Relaxed structures: In2GeSTe2

Films of In2GeSTe2 with (11-20) faces were cut to different thicknesses. Each has the bulk's composition, and bare surfaces. Indices refer to the conventional cell of the ordered crystal (P3m1). The in-plane lattice was held at the bulk's, and all atoms relaxed.

The (11-20) surface of In2GeSTe2 (P3m1), 4.1 Å film, relaxed in PBEsol:
12
Lattice="10.3155 0 0 0 7.1781 0 0 0 15.0728" pbc="T T F"
Te 5.46 3.067 6.049
Te 1.395 1.278 6.443
S 8.577 6.504 6.541
In 3.446 5.923 6.57
Ge 10.18 3.578 6.795
In 7.045 1.184 7.437
In 7.045 4.774 7.636
Ge 10.18 7.167 8.278
In 3.446 2.334 8.503
S 8.577 2.915 8.531
Te 1.395 4.867 8.63
Te 5.46 6.656 9.024

The (11-20) surface of In2GeSTe2 (P3m1), 4.1 Å film, relaxed in r2SCAN:
12
Lattice="10.9162 0 0 0 7.2091 0 0 0 15.0728" pbc="T T F"
Te 5.905 3.038 6.063
Te 1.396 1.269 6.551
In 3.614 6.004 6.56
S 9.057 6.576 6.586
Ge 10.735 3.543 6.749
In 7.499 1.197 7.483
In 7.499 4.802 7.59
Ge 10.735 7.147 8.324
In 3.614 2.4 8.513
S 9.057 2.972 8.487
Te 1.396 4.873 8.522
Te 5.905 6.643 9.01

The (11-20) surface of In2GeSTe2 (P3m1), 6.2 Å film, relaxed in PBEsol:
18
Lattice="10.3155 0 0 0 7.1781 0 0 0 17.1457" pbc="T T F"
In 7.693 1.193 6.21
Te 1.732 0.874 6.437
Te 5.003 3.781 6.464
Ge 9.684 3.682 6.712
S 8.595 5.736 6.775
In 3.544 6.068 7.085
Te 5.694 0.454 8.573
In 3.334 2.325 8.573
S 8.429 2.712 8.573
Te 1.283 4.542 8.573
In 6.797 4.867 8.573
Ge 10.275 7.037 8.573
In 3.544 6.068 10.06
Ge 9.684 3.682 10.434
S 8.595 5.736 10.371
Te 1.732 0.874 10.709
Te 5.003 3.781 10.681
In 7.693 1.193 10.936

The (11-20) surface of In2GeSTe2 (P3m1), 6.2 Å film, relaxed in r2SCAN:
18
Lattice="10.9162 0 0 0 7.2091 0 0 0 17.1457" pbc="T T F"
In 8.16 1.096 6.225
Te 2.013 0.887 6.476
Te 5.247 3.833 6.453
Ge 10.125 3.756 6.738
S 8.845 5.648 6.7
In 3.781 6.066 7.163
Ge 0.353 0.022 8.573
Te 6.044 0.479 8.573
In 3.673 2.403 8.573
S 8.869 2.755 8.573
Te 1.258 4.568 8.573
In 7.164 4.874 8.573
In 3.781 6.066 9.983
Ge 10.125 3.756 10.408
S 8.845 5.648 10.446
Te 2.013 0.887 10.67
Te 5.247 3.833 10.693
In 8.16 1.096 10.921

The (11-20) surface of In2GeSTe2 (P3m1), 8.3 Å film, relaxed in PBEsol:
24
Lattice="10.3155 0 0 0 7.1781 0 0 0 19.2185" pbc="T T F"
Te 1.732 0.695 5.938
Te 5.216 3.859 6.07
S 8.855 5.524 6.532
In 7.46 1.464 6.708
In 3.44 5.907 6.917
Ge 9.892 3.441 7.12
In 3.317 2.359 7.918
Ge 10.194 7.003 7.883
In 6.927 4.95 8.211
Te 5.289 0.189 8.588
Te 1.497 4.735 8.744
S 8.39 2.942 8.906
S 8.39 6.531 10.313
Te 1.497 1.146 10.475
Te 5.289 3.778 10.63
In 6.927 1.361 11.007
Ge 10.194 3.414 11.336
In 3.317 5.948 11.301
Ge 9.892 7.03 12.099
In 3.44 2.318 12.302
In 7.46 5.053 12.51
S 8.855 1.935 12.687
Te 5.216 0.27 13.149
Te 1.732 4.284 13.28
